Relaxed structures: YCl

In YCl, every Y atom was replaced by Sc or La. Each began in the structure of YCl, and the atoms and the lattice relaxed within its symmetry.

ScCl (R-3m), relaxed in rev-vdW-DF2 (VASP):
{"group": "R-3m", "cell": {"a": 3.473, "c": 26.317}, "sites": [["Cl", "6c", 0, 0, 0.3906], ["Sc", "6c", 0, 0, 0.2147]]}

ScCl (R-3m), relaxed in LDA (CP2K):
{"group": "R-3m", "cell": {"a": 3.394, "c": 25.698}, "sites": [["Cl", "6c", 0, 0, 0.3893], ["Sc", "6c", 0, 0, 0.2154]]}

LaCl (R-3m), relaxed in r2SCAN+D3(BJ) (VASP) (doubtful: two programs disagree under rev-vdW-DF2):
{"group": "R-3m", "cell": {"a": 4.039, "c": 27.698}, "sites": [["Cl", "6c", 0, 0, 0.3845], ["La", "6c", 0, 0, 0.2193]]}

LaCl (R-3m), relaxed in rev-vdW-DF2 (VASP) (doubtful: two programs disagree under rev-vdW-DF2):
{"group": "R-3m", "cell": {"a": 4.01, "c": 27.67}, "sites": [["Cl", "6c", 0, 0, 0.3842], ["La", "6c", 0, 0, 0.2189]]}

LaCl (R-3m), relaxed in LDA (CP2K):
{"group": "R-3m", "cell": {"a": 3.982, "c": 26.391}, "sites": [["Cl", "6c", 0, 0, 0.3828], ["La", "6c", 0, 0, 0.2195]]}

ScCl (R-3m), held on the lattice of YCl, relaxed in r2SCAN+D3(BJ) (VASP):
{"group": "R-3m", "cell": {"a": 3.734, "c": 27.791}, "sites": [["Cl", "6c", 0, 0, 0.4005], ["Sc", "6c", 0, 0, 0.2124]]}

ScCl (R-3m), held on the lattice of YCl, relaxed in rev-vdW-DF2 (VASP):
{"group": "R-3m", "cell": {"a": 3.686, "c": 27.925}, "sites": [["Cl", "6c", 0, 0, 0.4002], ["Sc", "6c", 0, 0, 0.212]]}

ScCl (R-3m), held on the lattice of YCl, relaxed in LDA (CP2K):
{"group": "R-3m", "cell": {"a": 3.607, "c": 27.115}, "sites": [["Cl", "6c", 0, 0, 0.3987], ["Sc", "6c", 0, 0, 0.2128]]}
